Relaxed structures: InSe3

In InSe3, a fraction x of the Se atoms was replaced by S. Every composition used one cell of 8 atoms with 6 of these sites, and the atoms and the lattice relaxed.

InSe3 (P1), relaxed in LDA (CP2K):
8
Lattice="3.9948 0.0414 -0.0678 1.5494 6.6258 0.0077 1.6551 2.6982 8.1526" pbc="T T T"
Se 1.987 1.757 0.42
Se 1.601 4.862 1.782
Se 2.045 1.786 2.832
In 3.655 5.876 3.176
Se 3.048 4.903 5.51
Se 1.324 2.111 5.649
Se 5.495 6.789 5.772
In 5.65 2.824 8.054

In2Se5S (P1), relaxed in rVV10 (our DFT code):
8
Lattice="4.0865 0.075 -0.0325 1.638 6.7257 0.0704 1.7914 2.806 8.44" pbc="T T T"
Se 2.022 1.841 0.495
S 1.683 5.056 1.879
Se 2.121 1.821 2.94
In 3.749 5.929 3.253
Se 3.258 5.009 5.684
Se 1.431 2.176 5.93
Se 5.786 6.948 6.096
In 5.884 2.979 8.402

In2Se5S (P1), relaxed in HSE06+D3(BJ) (our DFT code):
8
Lattice="3.9715 0.0605 -0.0528 1.5706 6.553 0.0096 1.6895 2.6677 8.1521" pbc="T T T"
Se 1.965 1.782 0.445
S 1.596 4.946 1.778
Se 1.992 1.785 2.823
In 3.624 5.792 3.111
Se 3.112 4.802 5.424
Se 1.378 2.022 5.734
Se 5.601 6.673 5.836
In 5.662 2.829 8.099

InSeS2 (P1), relaxed in r2SCAN+D3(BJ) (our DFT code):
8
Lattice="3.9718 -0.0666 0.0429 1.3628 6.5509 -0.0655 1.7972 2.4955 7.9555" pbc="T T T"
S 2.104 1.561 0.488
S 1.398 4.871 1.626
Se 2.056 1.666 2.75
In 3.416 5.653 3.02
S 2.919 4.838 5.288
S 1.446 1.86 5.635
Se 5.535 6.505 5.772
In 1.909 2.603 7.921

InSeS2 (P1), relaxed in rVV10 (our DFT code):
8
Lattice="4.0166 -0.0264 0.0392 1.4443 6.5779 0.0054 1.8357 2.6076 8.0928" pbc="T T T"
S 2.109 1.648 0.506
S 1.496 4.867 1.69
Se 2.095 1.723 2.814
In 3.525 5.681 3.119
S 3.039 4.916 5.46
S 1.44 1.976 5.709
Se 5.642 6.642 5.929
In 1.942 2.74 8.034

InSeS2 (P1), relaxed in HSE06+D3(BJ) (our DFT code):
8
Lattice="3.9174 -0.0471 0.0192 1.3747 6.414 -0.0816 1.7378 2.4381 7.8278" pbc="T T T"
S 2.067 1.582 0.468
S 1.411 4.755 1.572
Se 1.998 1.673 2.722
In 3.413 5.535 2.961
S 2.882 4.688 5.192
S 1.39 1.809 5.522
Se 5.441 6.354 5.649
In 1.843 2.567 7.786

InSeS2 (P1), relaxed in LDA (CP2K):
8
Lattice="3.8754 0.0005 0.0003 1.4385 6.3963 -0.0567 1.712 2.484 7.7828" pbc="T T T"
S 2.022 1.636 0.446
S 1.517 4.734 1.592
Se 1.957 1.725 2.726
In 3.497 5.573 2.979
S 2.924 4.68 5.203
S 1.331 1.849 5.45
Se 5.374 6.399 5.588
In 1.808 2.613 7.73

In2SeS5 (P1), relaxed in rVV10 (our DFT code):
8
Lattice="3.9975 0.0301 0.0015 1.5331 6.551 0.1804 1.7896 2.8465 8.1444" pbc="T T T"
S 2.007 1.667 0.588
S 1.553 4.852 1.874
S 2.069 1.648 2.695
In 3.566 5.713 3.266
S 1.473 2.249 5.724
S 3.134 5.157 5.663
Se 5.707 6.96 6.021
In 1.812 2.979 8.074

In2SeS5 (P1), relaxed in HSE06+D3(BJ) (our DFT code):
8
Lattice="3.9058 0.0164 -0.012 1.4762 6.388 0.1144 1.7123 2.7033 7.8969" pbc="T T T"
S 1.952 1.609 0.543
S 1.48 4.746 1.774
S 2.008 1.61 2.613
In 3.46 5.574 3.125
S 3.018 4.948 5.436
S 1.427 2.109 5.548
Se 5.552 6.691 5.792
In 5.626 2.851 7.822

InS3 (P1), relaxed in rVV10 (our DFT code):
8
Lattice="4.0146 -0.116 0.0447 1.2992 6.4001 0.0987 1.7853 2.6257 8.0463" pbc="T T T"
S 2.158 1.58 0.589
S 1.308 4.693 1.778
S 2.159 1.561 2.703
In 3.354 5.474 3.183
S 1.369 1.999 5.634
S 2.811 4.952 5.575
S 5.581 6.517 5.944
In 1.906 2.75 7.957

InS3 (P1), relaxed in HSE06+D3(BJ) (our DFT code):
8
Lattice="3.9149 -0.1205 0.0386 1.2565 6.2567 0.0379 1.7245 2.4947 7.8183" pbc="T T T"
S 2.102 1.514 0.548
S 1.259 4.597 1.689
S 2.094 1.523 2.623
In 3.262 5.355 3.06
S 2.713 4.771 5.364
S 1.346 1.886 5.476
S 5.419 6.301 5.733
In 1.839 2.604 7.741

InS3 (P1), relaxed in LDA (CP2K):
8
Lattice="3.8747 -0.0593 -0.0181 1.3401 6.2241 0.0662 1.6355 2.5583 7.7472" pbc="T T T"
S 2.028 1.59 0.527
S 1.378 4.583 1.707
S 2.036 1.591 2.613
In 3.376 5.395 3.064
S 2.721 4.75 5.342
S 1.227 1.921 5.38
S 5.352 6.343 5.606
In 1.707 2.687 7.655
